Relaxed structures: Ba3Al2Si2

The outermost plane of Ba on both faces of a (010) film of Ba3Al2Si2 was replaced by Ca, Sr or La. The film has 28 atoms in its cell. They relaxed, at the in-plane lattice that an earlier step gave it.

A (010) film of Ba3Al2Si2, about 10 Å thick, relaxed in PBE:
28
Lattice="20.0479 0 0 0 4.3062 0 0 0 20.6617" pbc="T T F"
Ba 0 2.153 6.145
Ba 4.172 0 6.411
Ba 15.876 0 6.411
Al 8.672 2.153 6.861
Al 11.376 2.153 6.861
Si 7.44 0 7.254
Si 12.608 0 7.254
Al 1.32 0 8.494
Al 18.728 0 8.494
Si 2.695 2.153 8.473
Si 17.353 2.153 8.473
Ba 6.375 2.153 9.459
Ba 13.673 2.153 9.459
Ba 10.024 0 9.556
Ba 0 2.153 11.106
Ba 3.649 0 11.202
Ba 16.399 0 11.202
Si 7.329 0 12.189
Si 12.719 0 12.189
Al 8.704 2.153 12.168
Al 11.344 2.153 12.168
Si 2.584 2.153 13.408
Si 17.464 2.153 13.408
Al 1.352 0 13.801
Al 18.696 0 13.801
Ba 5.852 2.153 14.25
Ba 14.196 2.153 14.25
Ba 10.024 0 14.516

A (010) film of Ba3Al2Si2, about 10 Å thick, relaxed in r2SCAN:
28
Lattice="20.0479 0 0 0 4.3062 0 0 0 20.6617" pbc="T T F"
Ba 0 2.153 6.061
Ba 4.219 0 6.383
Ba 15.829 0 6.383
Al 8.682 2.153 6.878
Al 11.366 2.153 6.878
Si 7.468 0 7.301
Si 12.58 0 7.301
Al 1.32 0 8.414
Al 18.728 0 8.414
Si 2.684 2.153 8.43
Si 17.364 2.153 8.43
Ba 6.377 2.153 9.489
Ba 13.671 2.153 9.489
Ba 10.024 0 9.631
Ba 0 2.153 11.03
Ba 3.647 0 11.172
Ba 16.401 0 11.172
Si 7.34 0 12.232
Si 12.708 0 12.232
Al 8.704 2.153 12.248
Al 11.343 2.153 12.248
Si 2.556 2.153 13.361
Si 17.492 2.153 13.361
Al 1.342 0 13.783
Al 18.706 0 13.783
Ba 5.805 2.153 14.279
Ba 14.243 2.153 14.279
Ba 10.024 0 14.601

A (010) film of Ba3Al2Si2, about 10 Å thick, with Ca for the outermost Ba, relaxed in PBE:
28
Lattice="20.0479 0 0 0 4.3062 0 0 0 21.3647" pbc="T T F"
Ba 4.02 0 6.755
Ba 16.028 0 6.755
Ca 0 2.153 7.122
Al 8.642 2.153 7.163
Al 11.406 2.153 7.163
Si 7.369 0 7.49
Si 12.679 0 7.49
Si 2.683 2.153 8.908
Si 17.364 2.153 8.908
Al 1.321 0 9.046
Al 18.727 0 9.046
Ba 10.024 0 9.722
Ba 6.327 2.153 9.718
Ba 13.721 2.153 9.718
Ba 3.697 0 11.646
Ba 16.35 0 11.646
Ba 0 2.153 11.643
Al 8.703 2.153 12.319
Al 11.344 2.153 12.319
Si 7.341 0 12.457
Si 12.707 0 12.457
Si 2.655 2.153 13.875
Si 17.393 2.153 13.875
Al 1.382 0 14.202
Ca 10.024 0 14.243
Al 18.666 0 14.202
Ba 6.004 2.153 14.61
Ba 14.044 2.153 14.61

A (010) film of Ba3Al2Si2, about 10 Å thick, with Ca for the outermost Ba, relaxed in r2SCAN:
28
Lattice="20.0479 0 0 0 4.3062 0 0 0 21.3647" pbc="T T F"
Ba 4.048 0 6.727
Ba 16 0 6.727
Ca 0 2.153 7.076
Al 8.649 2.153 7.158
Al 11.399 2.153 7.158
Si 7.39 0 7.509
Si 12.658 0 7.509
Si 2.667 2.153 8.883
Si 17.381 2.153 8.883
Al 1.318 0 9
Al 18.73 0 9
Ba 6.323 2.153 9.725
Ba 13.725 2.153 9.725
Ba 10.024 0 9.759
Ba 3.701 0 11.64
Ba 16.347 0 11.64
Ba 0 2.153 11.606
Al 8.706 2.153 12.365
Al 11.342 2.153 12.365
Si 7.357 0 12.482
Si 12.691 0 12.482
Si 2.634 2.153 13.855
Si 17.414 2.153 13.855
Al 1.375 0 14.207
Al 18.673 0 14.207
Ca 10.024 0 14.289
Ba 5.976 2.153 14.638
Ba 14.072 2.153 14.638

A (010) film of Ba3Al2Si2, about 10 Å thick, with Sr for the outermost Ba, relaxed in PBE:
28
Lattice="20.0479 0 0 0 4.3062 0 0 0 21.3647" pbc="T T F"
Ba 4.098 0 6.752
Ba 15.95 0 6.752
Sr 0 2.153 6.766
Al 8.657 2.153 7.19
Al 11.391 2.153 7.19
Si 7.401 0 7.543
Si 12.647 0 7.543
Si 2.697 2.153 8.869
Si 17.351 2.153 8.869
Al 1.32 0 8.956
Al 18.728 0 8.956
Ba 10.024 0 9.81
Ba 6.349 2.153 9.763
Ba 13.699 2.153 9.763
Ba 3.675 0 11.602
Ba 16.373 0 11.602
Ba 0 2.153 11.555
Al 8.704 2.153 12.408
Al 11.344 2.153 12.408
Si 7.327 0 12.495
Si 12.721 0 12.495
Si 2.623 2.153 13.822
Si 17.425 2.153 13.822
Al 1.367 0 14.175
Al 18.681 0 14.175
Sr 10.024 0 14.599
Ba 5.926 2.153 14.612
Ba 14.122 2.153 14.612

A (010) film of Ba3Al2Si2, about 10 Å thick, with Sr for the outermost Ba, relaxed in r2SCAN:
28
Lattice="20.0479 0 0 0 4.3062 0 0 0 21.3647" pbc="T T F"
Ba 4.14 0 6.724
Ba 15.908 0 6.724
Sr 0 2.153 6.703
Al 8.666 2.153 7.203
Al 11.382 2.153 7.203
Si 7.426 0 7.584
Si 12.622 0 7.584
Si 2.681 2.153 8.825
Si 17.367 2.153 8.825
Al 1.318 0 8.89
Al 18.73 0 8.89
Ba 6.349 2.153 9.787
Ba 13.699 2.153 9.787
Ba 10.024 0 9.87
Ba 0 2.153 11.495
Ba 3.675 0 11.578
Ba 16.373 0 11.578
Si 7.343 0 12.54
Si 12.705 0 12.54
Al 8.706 2.153 12.475
Al 11.342 2.153 12.475
Si 2.598 2.153 13.78
Si 17.45 2.153 13.78
Al 1.358 0 14.161
Al 18.69 0 14.161
Ba 5.884 2.153 14.64
Ba 14.164 2.153 14.64
Sr 10.024 0 14.662

A (010) film of Ba3Al2Si2, about 10 Å thick, with La for the outermost Ba, relaxed in PBE:
28
Lattice="20.0479 0 0 0 4.3062 0 0 0 21.3647" pbc="T T F"
Ba 3.949 0 6.746
Ba 16.099 0 6.746
La 0 2.153 7.147
Al 8.628 2.153 7.128
Al 11.42 2.153 7.128
Si 7.351 0 7.452
Si 12.697 0 7.452
Si 2.651 2.153 8.938
Si 17.397 2.153 8.938
Al 1.321 0 9.103
Al 18.727 0 9.103
Ba 10.024 0 9.612
Ba 6.278 2.153 9.653
Ba 13.77 2.153 9.653
Ba 3.746 0 11.712
Ba 16.302 0 11.712
Ba 0 2.153 11.753
Al 8.703 2.153 12.261
Al 11.345 2.153 12.261
Si 7.373 0 12.426
Si 12.675 0 12.426
Si 2.673 2.153 13.913
Si 17.375 2.153 13.913
Al 1.396 0 14.237
La 10.024 0 14.217
Al 18.652 0 14.237
Ba 6.075 2.153 14.619
Ba 13.973 2.153 14.619

A (010) film of Ba3Al2Si2, about 10 Å thick, with La for the outermost Ba, relaxed in r2SCAN:
28
Lattice="20.0479 0 0 0 4.3062 0 0 0 21.3647" pbc="T T F"
Ba 3.986 0 6.711
Ba 16.061 0 6.711
La 0 2.153 7.07
Al 8.64 2.153 7.123
Al 11.408 2.153 7.123
Si 7.379 0 7.477
Si 12.669 0 7.477
Si 2.64 2.153 8.912
Si 17.408 2.153 8.912
Al 1.321 0 9.034
Al 18.727 0 9.034
Ba 10.024 0 9.669
Ba 6.284 2.153 9.665
Ba 13.764 2.153 9.665
Ba 3.74 0 11.7
Ba 16.308 0 11.7
Ba 0 2.153 11.696
Al 8.703 2.153 12.331
Al 11.345 2.153 12.331
Si 7.384 0 12.453
Si 12.664 0 12.453
Si 2.645 2.153 13.888
Si 17.402 2.153 13.888
Al 1.384 0 14.242
Al 18.664 0 14.242
La 10.024 0 14.294
Ba 6.038 2.153 14.654
Ba 14.01 2.153 14.654
